Crystal record: LiCa2AlO4 (I-42m)

LiCa2AlO4 was derived from LiZn2AlO4 (I-42m) by replacing Zn by Ca.

Method
Our DFT code relaxed the cell in r2SCAN, with our DFT code's soft PAW datasets, plane waves to 500 eV, Gaussian smearing of 0.02 eV. That geometry also served for the hybrid HSE06 (our DFT code). A copy was also relaxed with PBEsol (our DFT code).

Computing times, on virtual CPUs of a shared Intel Xeon server
Method | k-points | One run
r2SCAN (our DFT code) | 8×8×8 | 84 s on 1 CPU
PBEsol (our DFT code) | 8×8×8 | 52 s on 1 CPU
r2SCAN+D3(BJ)-ATM (our DFT code) | 8×8×8 | 2.8 min on 1 CPU
TASK (VASP) | 8×8×8 | not given
HSE06 (our DFT code) | 5×5×5 | 48 s on 2 CPUs
DD-r2SCANH (our DFT code) | 5×5×5 | 2 min on 2 CPUs
RPA@r2SCAN (VASP) | n/a | not given
HSE06+BSE (VASP) | 7×7×7 | not given
One run is the wall time to compute the 8-atom cell from scratch, at fixed geometry with those k-points, plus any analysis of its bands, orbitals and charges, which differs between methods. One run of DD-r2SCANH (our DFT code) leaves out the run for its permittivity. The time of a method with +BSE in its name includes its semilocal bands and screening, but not the run whose gap it borrows. The RPA's time for a cell covers about twenty starts of its program, on the primitive cell and several k-meshes, which count as one run.

A machine-learned potential finds that this structure, once disturbed, distorts and gains at least 43 meV per atom.

Structure
data_LiCa2AlO4
_symmetry_space_group_name_H-M 'I-42m'
_symmetry_Int_Tables_number 121
_cell_length_a 5.116
_cell_length_b 5.116
_cell_length_c 8.541
_cell_angle_alpha 90
_cell_angle_beta 90
_cell_angle_gamma 90
loop_
_atom_site_label
_atom_site_fract_x
_atom_site_fract_y
_atom_site_fract_z
Li1 0 0 0
O1 0.285 0.285 0.103
Al1 0 0 0.5
Ca1 0 0.5 0.25

Properties
Band gap (eV): r2SCAN gives 3.92, HSE06 gives 4.95, PBEsol gives 3.32
Formation energy (eV/atom): r2SCAN gives −2.892, PBEsol gives −2.724
Volume per atom (Å³): r2SCAN gives 13.97, PBEsol gives 13.84
Harmonic-mean electron mass (m_e): r2SCAN gives 0.457, PBEsol gives 0.444

In r2SCAN the gap is indirect; the valence edge is mainly O p; the conduction edge is mainly Ca s, O s and Li s. The hybrid DD-r2SCANH in our DFT code disagrees on the band gap, giving 6.76 eV. The force field rigid-ion Morse has no result, as it relaxes the crystal to another structure. Excitons were added by the Bethe-Salpeter equation (HSE06+BSE, in VASP), on r2SCAN bands moved rigidly to the gap of HSE06. In tests, such excitons' binding energies lay 10 to 90% above those of published calculations. The ions are held still. In a polar crystal their screening weakens the real binding, at times severalfold if it is well under 1 eV. The equation's k-mesh and limited bands can put its refractive index 5% off, or 10% near the absorption edge. HSE06's gap is often 1 to 3 eV too narrow in a wide-gap crystal, and about 1 eV in a thin film, which puts the excitons too low by as much, and an index up to 15% too high. In HSE06+BSE, the lowest direct exciton's binding energy is 0.85 eV, the lowest bright exciton's energy is 4.63 eV and the mean refractive index at 589 nm is 1.78. The binding energy counts from the smallest direct gap, and that exciton is dark or weak. The cohesive energies that follow leave out zero-point motion and spin-orbit coupling. Auxiliary-field quantum Monte Carlo (AFQMC, in our DFT code with VASP) gives a cohesive energy of 5.39 ± 0.07 eV/atom at the r2SCAN geometry, while PBEsol gives 5.64, r2SCAN gives 5.48, Hartree-Fock gives 3.70 and the RPA on Hartree-Fock's orbitals gives 5.08.

Stability
At 0 K, r2SCAN finds it unstable, with imaginary vibration at the zone centre (down to 86i cm⁻¹). The RPA's numerical error is about 5 meV per atom in a crystal with a clear gap and 15 in one without, or at times three times that, so it doesn't resolve smaller differences. In RPA@r2SCAN (VASP), at the r2SCAN geometry, this crystal's formation energy from the elements is −2.920 eV/atom.